Relaxed structures: NiBi2O6

In NiBi2O6, the spins of the Ni atoms were started parallel, alternating in sign from one plane of Ni to the next, or absent. The atoms, the lattice and the sizes of the moments relaxed in each state.

NiBi2O6 (P42/mnm), spins ferromagnetic, relaxed in r2SCAN (VASP):
{"group": "P4_2/mnm", "cell": {"a": 4.821, "c": 9.756}, "sites": [["Bi", "4e", 0, 0, 0.3331], ["Ni", "2a", 0, 0, 0], ["O", "4f", 0.2023, 0.7977, 0.5], ["O", "8j", 0.1892, 0.8108, 0.1609]]}

NiBi2O6 (P42/mnm), spins ferromagnetic, relaxed in PBEsol (VASP) (doubtful):
{"group": "P4_2/mnm", "cell": {"a": 4.816, "c": 9.759}, "sites": [["Bi", "4e", 0, 0, 0.3338], ["Ni", "2a", 0, 0, 0], ["O", "4f", 0.2163, 0.7837, 0.5], ["O", "8j", 0.1836, 0.8164, 0.1531]]}

NiBi2O6 (P42/mnm), spins alternating (001) planes, relaxed in r2SCAN (VASP):
{"group": "P4_2/mnm", "cell": {"a": 4.821, "c": 9.757}, "sites": [["Bi", "4e", 0, 0, 0.3332], ["Ni", "2a", 0, 0, 0], ["O", "4f", 0.2022, 0.7978, 0.5], ["O", "8j", 0.1893, 0.8107, 0.1611]]}

NiBi2O6 (P42/mnm), spins alternating (001) planes, relaxed in PBEsol (VASP):
{"group": "P4_2/mnm", "cell": {"a": 4.821, "c": 9.746}, "sites": [["Bi", "4e", 0, 0, 0.3339], ["Ni", "2a", 0, 0, 0], ["O", "4f", 0.216, 0.784, 0.5], ["O", "8j", 0.1834, 0.8166, 0.1529]]}

NiBi2O6 (P42/mnm), no spin, relaxed in r2SCAN (VASP):
{"group": "P4_2/mnm", "cell": {"a": 4.857, "c": 9.672}, "sites": [["Bi", "4e", 0, 0, 0.3341], ["Ni", "2a", 0, 0, 0], ["O", "4f", 0.2161, 0.7839, 0.5], ["O", "8j", 0.1828, 0.8172, 0.1515]]}

NiBi2O6 (P42/mnm), no spin, relaxed in PBEsol (VASP):
{"group": "P4_2/mnm", "cell": {"a": 4.853, "c": 9.67}, "sites": [["Bi", "4e", 0, 0, 0.3343], ["Ni", "2a", 0, 0, 0], ["O", "4f", 0.218, 0.782, 0.5], ["O", "8j", 0.1818, 0.8182, 0.1505]]}
